Relaxed structures: Hf3Zr3CN5

One point defect at a time was put into Hf3Zr3CN5: N vacancy (site 5 of 5); Hf vacancy (site 1 of 3). The perfect cell has 36 atoms. Its lattice was held, and the atoms relaxed.

Hf3Zr3CN5 (P3m1), relaxed in r2SCAN:
{"group": "P3m1", "cell": {"a": 3.238, "c": 15.877}, "sites": [["C", "1c", "2/3", "1/3", 0.917], ["Hf", "1b", "1/3", "2/3", 0.3337], ["Hf", "1c", "2/3", "1/3", 0.1696], ["Hf", "1c", "2/3", "1/3", 0.6635], ["N", "1a", 0, 0, 0.2514], ["N", "1a", 0, 0, 0.7426], ["N", "1b", "1/3", "2/3", 0.0914], ["N", "1b", "1/3", "2/3", 0.5853], ["N", "1c", "2/3", "1/3", 0.4124], ["Zr", "1a", 0, 0, 0.499], ["Zr", "1a", 0, 0, 0.9998], ["Zr", "1b", "1/3", "2/3", 0.8342]]}

Hf3Zr3CN5 (P3m1), relaxed in PBEsol:
{"group": "P3m1", "cell": {"a": 3.218, "c": 15.75}, "sites": [["C", "1c", "2/3", "1/3", 0.917], ["Hf", "1b", "1/3", "2/3", 0.3336], ["Hf", "1c", "2/3", "1/3", 0.1694], ["Hf", "1c", "2/3", "1/3", 0.6639], ["N", "1a", 0, 0, 0.2514], ["N", "1a", 0, 0, 0.7435], ["N", "1b", "1/3", "2/3", 0.0903], ["N", "1b", "1/3", "2/3", 0.5845], ["N", "1c", "2/3", "1/3", 0.4133], ["Zr", "1a", 0, 0, 0.0003], ["Zr", "1a", 0, 0, 0.4991], ["Zr", "1b", "1/3", "2/3", 0.8336]]}

Hf3Zr3CN5 (P3m1), relaxed in r2SCAN+SOC:
{"group": "P3m1", "cell": {"a": 3.237, "c": 15.875}, "sites": [["C", "1b", "1/3", "2/3", 0.083], ["Hf", "1b", "1/3", "2/3", 0.3365], ["Hf", "1b", "1/3", "2/3", 0.8303], ["Hf", "1c", "2/3", "1/3", 0.6664], ["N", "1a", 0, 0, 0.2575], ["N", "1a", 0, 0, 0.7486], ["N", "1b", "1/3", "2/3", 0.5877], ["N", "1c", "2/3", "1/3", 0.4146], ["N", "1c", "2/3", "1/3", 0.9085], ["Zr", "1a", 0, 0, 0.0001], ["Zr", "1a", 0, 0, 0.501], ["Zr", "1c", "2/3", "1/3", 0.1658]]}

A neutral N vacancy (site 5 of 5) in Hf3Zr3CN5 (P3m1), 36-atom cell, relaxed in r2SCAN:
{"group": "P31m", "cell": {"a": 5.608, "c": 15.877}, "sites": [["C", "3c", 0, 0.6665, 0.9171], ["Hf", "1a", 0, 0, 0.3317], ["Hf", "2b", "1/3", "2/3", 0.3338], ["Hf", "3c", 0, 0.6563, 0.1699], ["Hf", "3c", 0, 0.6674, 0.663], ["N", "1a", 0, 0, 0.5854], ["N", "2b", "1/3", "2/3", 0.0906], ["N", "2b", "1/3", "2/3", 0.5859], ["N", "3c", 0, 0.3324, 0.7428], ["N", "3c", 0, 0.3352, 0.2523], ["N", "3c", 0, 0.6691, 0.4118], ["Zr", "1a", 0, 0, 0.8364], ["Zr", "2b", "1/3", "2/3", 0.8332], ["Zr", "3c", 0, 0.333, 0.4994], ["Zr", "3c", 0, 0.3472, 0]]}

A neutral N vacancy (site 5 of 5) in Hf3Zr3CN5 (P3m1), 36-atom cell, relaxed in PBEsol:
{"group": "P31m", "cell": {"a": 5.574, "c": 15.75}, "sites": [["C", "3c", 0, 0.6665, 0.9173], ["Hf", "1a", 0, 0, 0.3316], ["Hf", "2b", "1/3", "2/3", 0.334], ["Hf", "3c", 0, 0.6543, 0.1703], ["Hf", "3c", 0, 0.6675, 0.6633], ["N", "1a", 0, 0, 0.5845], ["N", "2b", "1/3", "2/3", 0.0896], ["N", "2b", "1/3", "2/3", 0.585], ["N", "3c", 0, 0.3324, 0.7436], ["N", "3c", 0, 0.3342, 0.2518], ["N", "3c", 0, 0.6688, 0.4129], ["Zr", "1a", 0, 0, 0.8357], ["Zr", "2b", "1/3", "2/3", 0.8324], ["Zr", "3c", 0, 0.3329, 0.4995], ["Zr", "3c", 0, 0.3477, 0]]}

A neutral N vacancy (site 5 of 5) in Hf3Zr3CN5 (P3m1), 36-atom cell, relaxed in r2SCAN+SOC:
{"group": "P31m", "cell": {"a": 5.607, "c": 15.875}, "sites": [["C", "3c", 0, 0.6665, 0.9171], ["Hf", "1a", 0, 0, 0.3316], ["Hf", "2b", "1/3", "2/3", 0.3337], ["Hf", "3c", 0, 0.6563, 0.17], ["Hf", "3c", 0, 0.6674, 0.663], ["N", "1a", 0, 0, 0.5854], ["N", "2b", "1/3", "2/3", 0.0907], ["N", "2b", "1/3", "2/3", 0.586], ["N", "3c", 0, 0.3324, 0.7427], ["N", "3c", 0, 0.3353, 0.2523], ["N", "3c", 0, 0.6691, 0.4117], ["Zr", "1a", 0, 0, 0.8364], ["Zr", "2b", "1/3", "2/3", 0.8333], ["Zr", "3c", 0, 0.333, 0.4994], ["Zr", "3c", 0, 0.3472, 0.0001]]}

A neutral Hf vacancy (site 1 of 3) in Hf3Zr3CN5 (P3m1), 36-atom cell, relaxed in r2SCAN:
{"group": "P31m", "cell": {"a": 5.608, "c": 15.877}, "sites": [["C", "1a", 0, 0, 0.9165], ["C", "2b", "1/3", "2/3", 0.9157], ["Hf", "1a", 0, 0, 0.1684], ["Hf", "2b", "1/3", "2/3", 0.1696], ["Hf", "2b", "1/3", "2/3", 0.6657], ["Hf", "3c", 0, 0.3301, 0.3353], ["N", "1a", 0, 0, 0.4134], ["N", "2b", "1/3", "2/3", 0.4152], ["N", "3c", 0, 0.3331, 0.0913], ["N", "3c", 0, 0.3541, 0.5797], ["N", "3c", 0, 0.6408, 0.7461], ["N", "3c", 0, 0.6667, 0.2512], ["Zr", "3c", 0, 0.3274, 0.8314], ["Zr", "3c", 0, 0.6661, 0.9998], ["Zr", "3c", 0, 0.679, 0.5006]]}

A neutral Hf vacancy (site 1 of 3) in Hf3Zr3CN5 (P3m1), 36-atom cell, relaxed in PBEsol:
{"group": "P31m", "cell": {"a": 5.574, "c": 15.75}, "sites": [["C", "1a", 0, 0, 0.9165], ["C", "2b", "1/3", "2/3", 0.9157], ["Hf", "1a", 0, 0, 0.1687], ["Hf", "2b", "1/3", "2/3", 0.1695], ["Hf", "2b", "1/3", "2/3", 0.6655], ["Hf", "3c", 0, 0.3313, 0.335], ["N", "1a", 0, 0, 0.4138], ["N", "2b", "1/3", "2/3", 0.4158], ["N", "3c", 0, 0.333, 0.09], ["N", "3c", 0, 0.3512, 0.58], ["N", "3c", 0, 0.6445, 0.7466], ["N", "3c", 0, 0.6666, 0.2513], ["Zr", "3c", 0, 0.3272, 0.831], ["Zr", "3c", 0, 0.6659, 0.0004], ["Zr", "3c", 0, 0.6777, 0.5006]]}

A neutral Hf vacancy (site 1 of 3) in Hf3Zr3CN5 (P3m1), 36-atom cell, relaxed in r2SCAN+SOC:
{"group": "P31m", "cell": {"a": 5.607, "c": 15.875}, "sites": [["C", "1a", 0, 0, 0.9165], ["C", "2b", "1/3", "2/3", 0.9157], ["Hf", "1a", 0, 0, 0.1684], ["Hf", "2b", "1/3", "2/3", 0.1697], ["Hf", "2b", "1/3", "2/3", 0.6657], ["Hf", "3c", 0, 0.33, 0.3353], ["N", "1a", 0, 0, 0.4133], ["N", "2b", "1/3", "2/3", 0.4151], ["N", "3c", 0, 0.3331, 0.0914], ["N", "3c", 0, 0.3542, 0.5797], ["N", "3c", 0, 0.6408, 0.7461], ["N", "3c", 0, 0.6668, 0.2512], ["Zr", "3c", 0, 0.3274, 0.8314], ["Zr", "3c", 0, 0.6661, 0.9999], ["Zr", "3c", 0, 0.6791, 0.5005]]}
